Pb3Si5 (P3m1)

This crystal was built from Pb3Ge5 (P3m1; itself made from Ge by substitution) by replacing Ge by Si.

Method
Quantum ESPRESSO relaxed the cell in PBEsol, with GBRV 1.5 ultrasoft PBEsol pseudopotentials, cutoffs of 40 Ry for the orbitals and 320 Ry for the density, and Gaussian smearing of 0.1 eV. A copy was also relaxed with the machine-learned potential PET-MAD-S 1.6.

Computing times, on virtual CPUs of a shared server
Method | k-points | One run
PBEsol (Quantum ESPRESSO) | 10×10×2 | 2.4 min on 4 CPUs
r2SCAN (GPAW) | 10×10×2 | not given
PET-MAD-S 1.6 | n/a | under 1 s on 1 CPU
One run is the wall time to compute the 8-atom cell from scratch, at fixed geometry with those k-points, plus any analysis of its bands, orbitals and charges, which differs between methods.

A machine-learned potential finds that this structure, once disturbed, distorts and gains at least 10 meV per atom. The density of states is a broadened average over interpolated bands, and can be 20% or more from the value at the Fermi level itself.

Structure
The crystal is trigonal, P3m1 (No. 156), with a = 3.780 Å, c = 16.746 Å. Its sites are Si 1a (0, 0, 0.5733), 1a (0, 0, 0.1347), 1b (1/3, 2/3, 0.3225), 1c (2/3, 1/3, 0.6195), 1b (1/3, 2/3, 0.1833); Pb 1a (0, 0, 0.4116), 1a (0, 0, 0.9697), 1c (2/3, 1/3, 0.7854).

Stability
At 0 K, PET-MAD-S 1.6 finds it unstable, with imaginary vibration in a supercell of 32 atoms (down to 49i cm⁻¹). In PBEsol it is unstable against its elements.

Properties
Formation energy (eV/atom): PBEsol gives 0.306, PET-MAD-S 1.6 gives 0.323
Volume per atom (Å³): PBEsol gives 25.90, PET-MAD-S 1.6 gives 26.77
Bulk modulus (GPa): PET-MAD-S 1.6 gives 37
Density of states at E_F (states/eV per atom): PBEsol gives 0.27

It has no band gap in PBEsol, and the states at the Fermi level are mainly Pb p and Si p.